Relaxed structures: YSc3Cu4

In YSc3Cu4, one Sc atom in 12 (site 1 of 3) was replaced by Ti or Hf. All runs used one cell of 32 atoms, in which the atoms and the lattice relaxed.

YSc3Cu4 (P4/mmm), relaxed in HSE06:
{"group": "P4/mmm", "cell": {"a": 4.701, "c": 6.654}, "sites": [["Cu", "4i", 0, 0.5, 0.2674], ["Sc", "1b", 0, 0, 0.5], ["Sc", "1c", 0.5, 0.5, 0], ["Sc", "1d", 0.5, 0.5, 0.5], ["Y", "1a", 0, 0, 0]]}

Ti substituting for Sc (site 1 of 3) in YSc3Cu4 (P4/mmm), 1 in 12, relaxed in r2SCAN:
{"group": "I4/mmm", "cell": {"a": 9.273, "c": 13.203}, "sites": [["Cu", "16n", 0, 0.2395, 0.1095], ["Cu", "16n", 0, 0.2489, 0.3858], ["Sc", "2b", 0, 0, 0.5], ["Sc", "4c", 0, 0.5, 0], ["Sc", "8f", 0.25, 0.25, 0.25], ["Sc", "8h", 0.25, 0.25, 0.5], ["Ti", "2a", 0, 0, 0], ["Y", "4d", 0, 0.5, 0.25], ["Y", "4e", 0, 0, 0.2501]]}

Ti substituting for Sc (site 1 of 3) in YSc3Cu4 (P4/mmm), 1 in 12, relaxed in PBEsol:
{"group": "I4/mmm", "cell": {"a": 9.193, "c": 13.071}, "sites": [["Cu", "16n", 0, 0.24, 0.1102], ["Cu", "16n", 0, 0.2491, 0.385], ["Sc", "2b", 0, 0, 0.5], ["Sc", "4c", 0, 0.5, 0], ["Sc", "8f", 0.25, 0.25, 0.25], ["Sc", "8h", 0.2498, 0.2498, 0.5], ["Ti", "2a", 0, 0, 0], ["Y", "4d", 0, 0.5, 0.25], ["Y", "4e", 0, 0, 0.2501]]}

Ti substituting for Sc (site 1 of 3) in YSc3Cu4 (P4/mmm), 1 in 12, relaxed in HSE06:
{"group": "I4/mmm", "cell": {"a": 9.353, "c": 13.309}, "sites": [["Cu", "16n", 0, 0.2395, 0.1105], ["Cu", "16n", 0, 0.2488, 0.3848], ["Sc", "2b", 0, 0, 0.5], ["Sc", "4c", 0, 0.5, 0], ["Sc", "8f", 0.25, 0.25, 0.25], ["Sc", "8h", 0.2496, 0.2496, 0], ["Ti", "2a", 0, 0, 0], ["Y", "4d", 0, 0.5, 0.25], ["Y", "4e", 0, 0, 0.2496]]}

Hf substituting for Sc (site 1 of 3) in YSc3Cu4 (P4/mmm), 1 in 12, relaxed in r2SCAN:
{"group": "I4/mmm", "cell": {"a": 9.3, "c": 13.248}, "sites": [["Cu", "16n", 0, 0.2455, 0.1124], ["Cu", "16n", 0, 0.2499, 0.3857], ["Hf", "2a", 0, 0, 0], ["Sc", "2b", 0, 0, 0.5], ["Sc", "4c", 0, 0.5, 0], ["Sc", "8f", 0.25, 0.25, 0.25], ["Sc", "8h", 0.249, 0.249, 0.5], ["Y", "4d", 0, 0.5, 0.25], ["Y", "4e", 0, 0, 0.2518]]}

Hf substituting for Sc (site 1 of 3) in YSc3Cu4 (P4/mmm), 1 in 12, relaxed in PBEsol:
{"group": "I4/mmm", "cell": {"a": 9.221, "c": 13.118}, "sites": [["Cu", "16n", 0, 0.2462, 0.1132], ["Cu", "16n", 0, 0.25, 0.3851], ["Hf", "2a", 0, 0, 0], ["Sc", "2b", 0, 0, 0.5], ["Sc", "4c", 0, 0.5, 0], ["Sc", "8f", 0.25, 0.25, 0.25], ["Sc", "8h", 0.249, 0.249, 0.5], ["Y", "4d", 0, 0.5, 0.25], ["Y", "4e", 0, 0, 0.2518]]}

Hf substituting for Sc (site 1 of 3) in YSc3Cu4 (P4/mmm), 1 in 12, relaxed in HSE06:
{"group": "I4/mmm", "cell": {"a": 9.384, "c": 13.352}, "sites": [["Cu", "16n", 0, 0.2457, 0.1136], ["Cu", "16n", 0, 0.2495, 0.3846], ["Hf", "2a", 0, 0, 0], ["Sc", "2b", 0, 0, 0.5], ["Sc", "4c", 0, 0.5, 0], ["Sc", "8f", 0.25, 0.25, 0.25], ["Sc", "8h", 0.2493, 0.2493, 0.5], ["Y", "4d", 0, 0.5, 0.25], ["Y", "4e", 0, 0, 0.2514]]}
